Relaxed structures: Ga2AlAs3

One point defect at a time was put into Ga2AlAs3: Al vacancy (site 1 of 2); As-on-Al antisite (site 2 of 2). The perfect cell has 24 atoms. Its lattice was held, and the atoms relaxed.

Ga2AlAs3 (P1), relaxed in PBE (GPAW):
24
Lattice="2.3418 4.0756 -6.6456 -2.3418 4.0756 6.6456 10.5685 2.0378 -0.0008" pbc="T T T"
Ga 12.907 6.113 -6.644
As 2.357 4.076 -4.148
As 9.378 4.076 -4.146
As 5.868 6.113 -4.142
Al 4.699 4.075 -3.327
Ga 11.738 4.076 -3.326
Al 8.217 6.113 -3.327
As 1.172 2.038 -0.83
As 4.695 4.075 -0.843
As 1.172 6.113 -0.83
As 8.218 6.113 -0.843
As 4.695 8.151 -0.843
Ga 3.524 2.038 0.002
Ga 7.045 4.076 0.002
Ga 3.524 6.113 0.002
Ga 10.565 6.113 0.002
Ga 7.045 8.151 0.002
As 0.015 4.076 2.498
As 7.036 4.076 2.5
As 3.526 6.113 2.504
Al 2.358 4.075 3.319
Ga 9.397 4.076 3.32
Al 5.875 6.113 3.318
As 5.876 6.113 5.802

A neutral Al vacancy (site 1 of 2) in Ga2AlAs3 (P1), 24-atom cell, relaxed in PBE (GPAW):
23
Lattice="2.3418 4.0756 -6.6456 -2.3418 4.0756 6.6456 10.5685 2.0378 -0.0008" pbc="T T T"
As 2.342 4.064 -4.162
As 5.863 6.124 -4.139
Al 4.728 4.057 -3.334
Al 8.23 6.106 -3.336
As 1.17 2.033 -0.831
As 4.7 4.086 -0.84
As 1.177 6.119 -0.812
As 8.203 6.105 -0.841
As 4.701 8.149 -0.843
Ga 3.535 2.039 0.004
Ga 7.063 4.037 0.021
Ga 10.558 6.111 0.001
Ga 7.057 8.167 0.016
Ga 3.554 6.12 0.068
As 0.024 4.093 2.502
As 7.009 4.135 2.534
As 6.97 8.068 2.519
As 3.648 6.132 2.553
Al 2.402 4.12 3.315
Ga 9.38 4.084 3.322
Ga 9.33 8.145 3.308
As 5.858 6.098 5.646
Ga 8.16 6.115 6.615

A neutral As-on-Al antisite (site 2 of 2) in Ga2AlAs3 (P1), 24-atom cell, relaxed in PBE (GPAW):
24
Lattice="2.3418 4.0756 -6.6456 -2.3418 4.0756 6.6456 10.5685 2.0378 -0.0008" pbc="T T T"
As 2.35 4.083 -4.151
As 5.932 5.985 -4.194
As 9.414 4.088 -4.144
Ga 1.179 2.059 -3.309
Al 4.669 4.076 -3.312
Al 8.235 6.1 -3.323
Ga 11.71 8.132 -3.314
As 1.162 2.036 -0.823
As 8.212 2.046 -0.846
As 4.695 4.075 -0.839
As 1.152 6.112 -0.824
As 8.208 6.109 -0.846
As 4.693 8.149 -0.759
Ga 3.506 2.049 -0.02
Ga 10.555 2.04 0.002
Ga 7.043 4.077 0.008
Ga 3.502 6.099 -0.019
Ga 10.555 6.11 -0.004
Ga 7.069 8.154 0.008
As -0.061 4.067 2.492
As 7.012 4.078 2.503
As 3.585 6.229 2.459
As 2.397 4.065 3.31
Al 5.902 6.14 3.32
